Relaxed structures: GaAl2N3

One point defect at a time was put into GaAl2N3: N vacancy (next to 4 Al); Al vacancy (site 2 of 2). The perfect cell has 36 atoms. Its lattice was held, and the atoms relaxed.

A neutral N vacancy (next to 4 Al) in GaAl2N3 (P31m), 36-atom cell, spin-polarized, relaxed in r2SCAN (VASP):
{"group": "R3m", "cell": {"a": 9.394, "c": 15.173}, "sites": [["Al", "3a", 0, 0, 0.1616], ["Al", "3a", 0, 0, 0.4989], ["Al", "3a", 0, 0, 0.8338], ["Al", "9b", 0.2198, 0.1099, 0.6665], ["Al", "9b", 0.2207, 0.1104, 0.3329], ["Al", "9b", 0.2213, 0.1106, 0.0018], ["Ga", "18c", 0.0002, 0.3338, 0.1664], ["N", "3a", 0, 0, 0.374], ["N", "3a", 0, 0, 0.7086], ["N", "9b", 0.2156, 0.1078, 0.2073], ["N", "9b", 0.2157, 0.1078, 0.8767], ["N", "9b", 0.2158, 0.1079, 0.5419], ["N", "18c", 0.0002, 0.3353, 0.0371]]}

A neutral N vacancy (next to 4 Al) in GaAl2N3 (P31m), 36-atom cell, spin-polarized, relaxed in PBEsol (VASP):
{"group": "R3m", "cell": {"a": 9.402, "c": 15.186}, "sites": [["Al", "3a", 0, 0, 0.1635], ["Al", "3a", 0, 0, 0.499], ["Al", "3a", 0, 0, 0.8336], ["Al", "9b", 0.2198, 0.1099, 0.0012], ["Al", "9b", 0.2201, 0.1101, 0.6668], ["Al", "9b", 0.2214, 0.1107, 0.3331], ["Ga", "18c", 0.0001, 0.333, 0.4997], ["N", "3a", 0, 0, 0.3738], ["N", "3a", 0, 0, 0.7083], ["N", "9b", 0.2167, 0.1083, 0.8759], ["N", "9b", 0.2167, 0.1084, 0.2073], ["N", "9b", 0.2168, 0.1084, 0.5418], ["N", "18c", 0.0001, 0.3342, 0.0375]]}

A neutral Al vacancy (site 2 of 2) in GaAl2N3 (P31m), 36-atom cell, spin-polarized, relaxed in r2SCAN (VASP):
35
Lattice="-5.4237 0 -5.0575 2.7118 4.697 -5.0575 2.7118 -4.697 -5.0575" pbc="T T T"
N 0 0.001 -14.547
Al 0.019 0.033 -12.639
N -0.882 -1.528 -12.219
N 1.767 -0.001 -12.005
N -0.885 1.53 -12.005
Al 1.808 -0.014 -10.128
Al -0.916 1.558 -10.128
N 2.715 -1.563 -9.552
N -2.711 1.57 -9.552
N 2.712 1.563 -9.561
N -0.003 3.13 -9.561
N 0.105 -3.315 -9.487
N -2.923 -1.566 -9.487
N 0.097 0.168 -9.43
Ga -0.006 -3.118 -7.583
Ga -2.697 -1.565 -7.583
Ga 2.681 -1.566 -7.571
Al -0.002 -0.003 -7.581
Ga -2.697 1.538 -7.571
Ga 2.713 1.566 -7.601
Ga 0 3.133 -7.601
N 1.831 -3.18 -6.947
N -0.879 -1.523 -6.947
N -3.669 -0.004 -6.947
N 1.761 0.008 -6.943
N -0.874 1.529 -6.943
N 1.831 3.172 -6.947
Al 1.809 -3.172 -5.072
Al -0.898 -1.555 -5.05
Al -3.651 -0.019 -5.072
Al 1.796 0.033 -5.068
Al -0.869 1.572 -5.068
Al 1.814 3.142 -5.043
N 0.002 0.004 -4.435
Al -0.001 -0.002 -2.541

A neutral Al vacancy (site 2 of 2) in GaAl2N3 (P31m), 36-atom cell, spin-polarized, relaxed in PBEsol (VASP):
35
Lattice="-5.4284 0 -5.0619 2.7142 4.7011 -5.0619 2.7142 -4.7011 -5.0619" pbc="T T T"
N 0.001 0.002 -14.563
Al 0.018 0.032 -12.649
N -0.886 -1.535 -12.243
N 1.776 -0.002 -12.019
N -0.89 1.537 -12.019
Al 1.809 -0.014 -10.135
Al -0.917 1.56 -10.135
N 2.716 -1.564 -9.557
N -2.713 1.57 -9.557
N 2.714 1.565 -9.559
N -0.002 3.132 -9.559
N 0.103 -3.313 -9.49
N -2.921 -1.568 -9.49
N 0.097 0.168 -9.44
Ga -0.005 -3.123 -7.597
Ga -2.702 -1.566 -7.597
Ga 2.688 -1.568 -7.577
Al -0.002 -0.004 -7.589
Ga -2.702 1.544 -7.577
Ga 2.714 1.568 -7.605
Ga 0.001 3.135 -7.605
N 1.829 -3.176 -6.957
N -0.885 -1.533 -6.956
N -3.665 -0.004 -6.957
N 1.77 0.006 -6.954
N -0.88 1.536 -6.954
N 1.829 3.168 -6.953
Al 1.813 -3.168 -5.074
Al -0.9 -1.558 -5.054
Al -3.65 -0.014 -5.074
Al 1.802 0.027 -5.071
Al -0.877 1.574 -5.071
Al 1.815 3.144 -5.041
N 0.002 0.003 -4.44
Al -0.002 -0.003 -2.542
